Crystal record: Zn5Ag3Al4 (Cm)

This crystal was derived from Ag2Al (Cmcm) by replacing 62.5% of the Ag by Zn in an ordered pattern.

The DFT code relaxed the cell in PBEsol, with the DFT code's soft PAW datasets, plane waves to 420 eV, Gaussian smearing of 0.1 eV. A copy was also relaxed with the hybrid HSE06, the machine-learned potential SevenNet-l3i5 and r2SCAN.

Computing times, on virtual CPUs of a shared AMD EPYC server
Method | k-points | One run
PBEsol | 8×8×8 | 3.6 min on 1 CPU
r2SCAN | 8×8×8 | 95 s on 2 CPUs
HSE06 | 8×8×8 | 2.7 min on 16 CPUs
SevenNet-l3i5 | n/a | under 1 s on 1 CPU
One run is the wall time to compute the 12-atom cell from scratch, at fixed geometry with those k-points, plus any analysis of its bands, orbitals and charges, which differs between methods.

HSE06 tends to make a metal's bands too wide and its moments too large, so a GGA is often nearer to measurement. The density of states is a broadened average over interpolated bands, and can be 20% or more from the value at the Fermi level itself.

Property | PBEsol | HSE06 | SevenNet-l3i5 | r2SCAN
Formation energy (eV/atom) | −0.021 | 0.000 | −0.040 | 0.019
Volume per atom (Å³) | 15.45 | 16.23 | 16.45 | 15.70
Bulk modulus (GPa) | n/a | n/a | 74 | 88
Density of states within 0.4 eV of E_F (states/eV per atom) | 0.26 | 0.19 | n/a | 0.22
Shear modulus (GPa) | n/a | n/a | 14 | 42
Debye temperature from elasticity (K) | n/a | n/a | 197 | 331

It has no band gap in PBEsol. It has none in HSE06 either.

At 0 K, PBEsol finds almost no stiffness against one strain, though r2SCAN finds no imaginary vibration at the zone centre.

The crystal is monoclinic, Cm (No. 8), with a = 9.312 Å, b = 9.690 Å, c = 4.787 Å, β = 120.9°. Its sites are Al 4b (0.125, 0.249, 0.308), 2a (0.126, 0, 0.696), 2a (0.623, 0, 0.690); Ag 4b (0.459, 0.251, 0.639), 2a (0.959, 0, 0.030); Zn 2a (0.296, 0, 0.363), 2a (0.783, 0, 0.349), 2a (0.456, 0, 0.022), 4b (0.293, 0.248, 0.977).